Relaxed structures: PdNi3Ge4

A uniaxial stress strained PdNi3Ge4 along [001]. Positive strain is tensile. Indices refer to the conventional cell of the ordered crystal (Pm). The atoms and the rest of the lattice relaxed, so that the only stress is the imposed one.

PdNi3Ge4 (Pm), relaxed in PBE (CP2K):
{"group": "Pm", "cell": {"a": 5.525, "b": 3.535, "c": 6.004, "beta": 90.22}, "sites": [["Ge", "1a", 0.1944, 0, 0.5945], ["Ge", "1a", 0.6864, 0, 0.8991], ["Ge", "1b", 0.3271, 0.5, 0.0789], ["Ge", "1b", 0.7979, 0.5, 0.4272], ["Ni", "1a", 0.5021, 0, 0.3144], ["Ni", "1b", 0.4895, 0.5, 0.6925], ["Ni", "1b", 0.999, 0.5, 0.8051], ["Pd", "1a", 0.0036, 0, 0.1883]]}

PdNi3Ge4 (Pm), -0.75% uniaxial strain along [001], relaxed in PBEsol (VASP):
{"group": "Pm", "cell": {"a": 5.43, "b": 3.484, "c": 5.832, "beta": 90.2}, "sites": [["Ge", "1a", 0.1928, 0, 0.5961], ["Ge", "1a", 0.6841, 0, 0.8984], ["Ge", "1b", 0.3284, 0.5, 0.0806], ["Ge", "1b", 0.8003, 0.5, 0.4257], ["Ni", "1a", 0.5047, 0, 0.3156], ["Ni", "1b", 0.4875, 0.5, 0.6902], ["Ni", "1b", 0.9964, 0.5, 0.8067], ["Pd", "1a", 0.0058, 0, 0.1865]]}

PdNi3Ge4 (Pm), -0.75% uniaxial strain along [001], relaxed in PBE (CP2K):
{"group": "Pm", "cell": {"a": 5.532, "b": 3.548, "c": 5.959, "beta": 90.2}, "sites": [["Ge", "1a", 0.1942, 0, 0.5958], ["Ge", "1a", 0.6856, 0, 0.8983], ["Ge", "1b", 0.3272, 0.5, 0.0802], ["Ge", "1b", 0.7984, 0.5, 0.426], ["Ni", "1a", 0.5026, 0, 0.3149], ["Ni", "1b", 0.4892, 0.5, 0.6919], ["Ni", "1b", 0.9987, 0.5, 0.8054], ["Pd", "1a", 0.0041, 0, 0.1876]]}

PdNi3Ge4 (Pm), -1.5% uniaxial strain along [001], relaxed in PBEsol (VASP):
{"group": "Pm", "cell": {"a": 5.439, "b": 3.495, "c": 5.788, "beta": 90.19}, "sites": [["Ge", "1a", 0.1925, 0, 0.5974], ["Ge", "1a", 0.6833, 0, 0.8976], ["Ge", "1b", 0.3285, 0.5, 0.0819], ["Ge", "1b", 0.8008, 0.5, 0.4245], ["Ni", "1a", 0.5052, 0, 0.3163], ["Ni", "1b", 0.4872, 0.5, 0.6895], ["Ni", "1b", 0.9961, 0.5, 0.807], ["Pd", "1a", 0.0063, 0, 0.1857]]}

PdNi3Ge4 (Pm), -1.5% uniaxial strain along [001], relaxed in PBE (CP2K):
{"group": "Pm", "cell": {"a": 5.543, "b": 3.558, "c": 5.914, "beta": 90.18}, "sites": [["Ge", "1a", 0.194, 0, 0.5969], ["Ge", "1a", 0.6848, 0, 0.8976], ["Ge", "1b", 0.3273, 0.5, 0.0814], ["Ge", "1b", 0.7988, 0.5, 0.4249], ["Ni", "1a", 0.5032, 0, 0.3154], ["Ni", "1b", 0.4889, 0.5, 0.6913], ["Ni", "1b", 0.9984, 0.5, 0.8057], ["Pd", "1a", 0.0046, 0, 0.1868]]}

PdNi3Ge4 (Pm), -2.25% uniaxial strain along [001], relaxed in PBEsol (VASP):
{"group": "Pm", "cell": {"a": 5.445, "b": 3.51, "c": 5.744, "beta": 90.17}, "sites": [["Ge", "1a", 0.1923, 0, 0.5989], ["Ge", "1a", 0.6824, 0, 0.8966], ["Ge", "1b", 0.3287, 0.5, 0.0834], ["Ge", "1b", 0.8012, 0.5, 0.4231], ["Ni", "1a", 0.5058, 0, 0.3169], ["Ni", "1b", 0.4869, 0.5, 0.689], ["Ni", "1b", 0.9958, 0.5, 0.8071], ["Pd", "1a", 0.0069, 0, 0.1849]]}

PdNi3Ge4 (Pm), -2.25% uniaxial strain along [001], relaxed in PBE (CP2K):
{"group": "Pm", "cell": {"a": 5.552, "b": 3.571, "c": 5.869, "beta": 90.16}, "sites": [["Ge", "1a", 0.1939, 0, 0.5982], ["Ge", "1a", 0.6839, 0, 0.8968], ["Ge", "1b", 0.3274, 0.5, 0.0828], ["Ge", "1b", 0.7992, 0.5, 0.4236], ["Ni", "1a", 0.5039, 0, 0.3159], ["Ni", "1b", 0.4885, 0.5, 0.6908], ["Ni", "1b", 0.9982, 0.5, 0.8058], ["Pd", "1a", 0.0051, 0, 0.186]]}

PdNi3Ge4 (Pm), -2.25% uniaxial strain along [001], other dimensions held, relaxed in PBEsol (VASP):
{"group": "Pm", "cell": {"a": 5.425, "b": 3.469, "c": 5.744, "beta": 90.22}, "sites": [["Ge", "1a", 0.1915, 0, 0.5975], ["Ge", "1a", 0.6821, 0, 0.8977], ["Ge", "1b", 0.3297, 0.5, 0.0819], ["Ge", "1b", 0.8018, 0.5, 0.4247], ["Ni", "1a", 0.506, 0, 0.3172], ["Ni", "1b", 0.4864, 0.5, 0.6882], ["Ni", "1b", 0.9953, 0.5, 0.8079], ["Pd", "1a", 0.0072, 0, 0.1849]]}

PdNi3Ge4 (Pm), -2.25% uniaxial strain along [001], other dimensions held, relaxed in PBE (CP2K):
{"group": "Pm", "cell": {"a": 5.524, "b": 3.534, "c": 5.869, "beta": 90.21}, "sites": [["Ge", "1a", 0.193, 0, 0.597], ["Ge", "1a", 0.6837, 0, 0.8976], ["Ge", "1b", 0.3284, 0.5, 0.0815], ["Ge", "1b", 0.7998, 0.5, 0.4251], ["Ni", "1a", 0.5043, 0, 0.3161], ["Ni", "1b", 0.4879, 0.5, 0.6902], ["Ni", "1b", 0.9975, 0.5, 0.8065], ["Pd", "1a", 0.0055, 0, 0.186]]}
